Relaxed structures: CaS

In strained CaS, one S atom in 16 was replaced by P, Cl or As. All runs used one cell of 32 atoms, in which the atoms and the lattice normal to the strained plane relaxed.

CaS (R-3m), under +1.2% of biaxial strain in the (111) plane, relaxed in PBE (VASP):
{"group": "R-3m", "cell": {"a": 4.086, "c": 9.827}, "sites": [["Ca", "3a", 0, 0, 0], ["S", "3b", 0, 0, 0.5]]}

P substituting for S in CaS (R-3m), under +1.2% of biaxial strain in the (111) plane, 1 in 16, spin-polarized, relaxed in PBE (VASP):
{"group": "R-3m", "cell": {"a": 16.344, "c": 9.812}, "sites": [["Ca", "3a", 0, 0, 0], ["Ca", "9e", 0, 0.5, 0], ["Ca", "18f", 0, 0.2492, 0], ["Ca", "18h", 0.0853, 0.1706, 0.6649], ["P", "3b", 0, 0, 0.5], ["S", "9d", 0, 0.5, 0.5], ["S", "18g", 0, 0.2523, 0.5], ["S", "18h", 0.0829, 0.1657, 0.1685]]}

Cl substituting for S in CaS (R-3m), under +1.2% of biaxial strain in the (111) plane, 1 in 16, relaxed in PBE (VASP):
{"group": "R-3m", "cell": {"a": 16.344, "c": 9.809}, "sites": [["Ca", "3a", 0, 0, 0], ["Ca", "9e", 0, 0.5, 0], ["Ca", "18f", 0, 0.25, 0], ["Ca", "18h", 0.0864, 0.1728, 0.6725], ["Cl", "3b", 0, 0, 0.5], ["S", "9d", 0, 0.5, 0.5], ["S", "18g", 0, 0.2487, 0.5], ["S", "18h", 0.0828, 0.1656, 0.1688]]}

As substituting for S in CaS (R-3m), under +1.2% of biaxial strain in the (111) plane, 1 in 16, spin-polarized, relaxed in PBE (VASP):
{"group": "R-3m", "cell": {"a": 16.344, "c": 9.841}, "sites": [["As", "3b", 0, 0, 0.5], ["Ca", "3a", 0, 0, 0], ["Ca", "9e", 0, 0.5, 0], ["Ca", "18f", 0, 0.2491, 0], ["Ca", "18h", 0.0862, 0.1724, 0.6663], ["S", "9d", 0, 0.5, 0.5], ["S", "18g", 0, 0.2527, 0.5], ["S", "18h", 0.0829, 0.1658, 0.1682]]}
